Crystal record: TaTiSiC3 (P3m1)

This crystal was modelled from WTiSiC3 (P3m1; itself made from SiC by substitution) by replacing W by Ta.

How was it computed?
r2SCAN: meta-GGA DFT (our DFT code), gave the structure
HSE06: hybrid DFT (our DFT code), relaxed for itself
PBEsol: plane-wave DFT (our DFT code), relaxed for itself
MACE-MPA-0: machine-learned potential, relaxed for itself

Computing times, on virtual CPUs of a shared AMD EPYC server
Method | k-points | One run
r2SCAN (our DFT code) | 14×14×5 | 43 s on 1 CPU
PBEsol (our DFT code) | 14×14×5 | 27 s on 1 CPU
r2SCAN (our DFT code, second run) | 14×14×5 | 30 s on 1 CPU
HISS (our DFT code) | 11×11×4 | 51 s on 4 CPUs
HSE06 (our DFT code) | 11×11×4 | 46 s on 4 CPUs
RPA@PBEsol (VASP) | n/a | not given
MACE-MPA-0 | n/a | under 1 s on 1 CPU
PBEsol+DMFT (w2dynamics) | 18×18×6 | not given
One run is the wall time to compute the 6-atom cell from scratch, at fixed geometry with those k-points, plus any analysis of its bands, orbitals and charges, which differs between methods. The RPA's time for a cell covers about twenty starts of its program, on the primitive cell and several k-meshes, which count as one run. DMFT's k-points and times are for primitive cells, which can have fewer atoms, and one run covers its bands and all the iterations of its loop.

The formation energy's elemental references include diamond-cubic C. HSE06 tends to make a metal's bands too wide and its moments too large, so a GGA is often nearer to measurement. The density of states is a broadened average over interpolated bands, and can be 20% or more from the value at the Fermi level itself.

Where are the atoms?
The crystal is trigonal, P3m1 (No. 156), with a = 3.248 Å, c = 8.261 Å. Its sites are C 1a (0, 0, 0.983), 1c (2/3, 1/3, 0.683), 1b (1/3, 2/3, 0.330); Si 1a (0, 0, 0.754); Ti 1b (1/3, 2/3, 0.076); Ta 1c (2/3, 1/3, 0.424).

What does the calculation predict?
Property | r2SCAN | HSE06 | PBEsol | MACE-MPA-0
Formation energy (eV/atom) | −0.171 | −0.101 | −0.022 | −0.101
Volume per atom (Å³) | 12.58 | 12.49 | 12.41 | 12.54
Bulk modulus (GPa) | n/a | 203 | 196 | 157
Density of states at E_F (states/eV per atom) | 0.33 | 0.26 | 0.36 | n/a
Shear modulus (GPa) | n/a | 72 | 62 | 61
Debye temperature from elasticity (K) | n/a | 481 | 448 | 442
Highest phonon at Γ (cm⁻¹) | 765 | n/a | 754 | 664

It has no band gap in r2SCAN, and the states at the Fermi level are mainly Ta d and Ti d. It has none in HISS or HSE06 either. Dynamical mean-field theory (PBEsol+DMFT in w2dynamics; U = 3.7 eV and J = 0.57 eV on Ti d) describes the paramagnet at 600 K. Such results depend on U and J. The paramagnet is a Fermi liquid. It has a mass enhancement of 1.0 and no large unscreened d moment.

What is known of its stability?
At 0 K, r2SCAN finds no imaginary vibration at the zone centre. The RPA's numerical error is about 5 meV per atom in a crystal with a clear gap and 15 in one without (40 in a magnetic metal), or at times three times that, so it doesn't resolve smaller differences. In RPA@PBEsol (VASP), at the r2SCAN geometry and so with some strain energy, this crystal's formation energy from the elements is −0.043 eV/atom.